Relaxed structures: InN

The crystal structure of InN was changed from wurtzite to Fmm2, P-6m2 or WC type. The composition was held, and the atoms and the lattice relaxed within each structure's symmetry.

InN (P63mc), relaxed in PBE+D3(BJ) (VASP):
{"group": "P6_3mc", "cell": {"a": 3.558, "c": 5.75}, "sites": [["In", "2b", "1/3", "2/3", 0.9981], ["N", "2b", "1/3", "2/3", 0.3769]]}

InN (P-6m2), started as P-6m2, unstable to distortion according to a learned potential, relaxed in PBE+D3(BJ) (VASP):
{"group": "P-6m2", "cell": {"a": 3.634, "c": 5.537}, "sites": [["In", "1a", 0, 0, 0], ["In", "1d", "1/3", "2/3", 0.5], ["N", "1c", "1/3", "2/3", 0], ["N", "1f", "2/3", "1/3", 0.5]]}

InN (P-6m2), started as WC type, unstable to distortion according to a learned potential, relaxed in PBE+D3(BJ) (VASP):
{"group": "P-6m2", "cell": {"a": 3.23, "c": 2.929}, "sites": [["In", "1a", 0, 0, 0], ["N", "1d", "1/3", "2/3", 0.5]]}
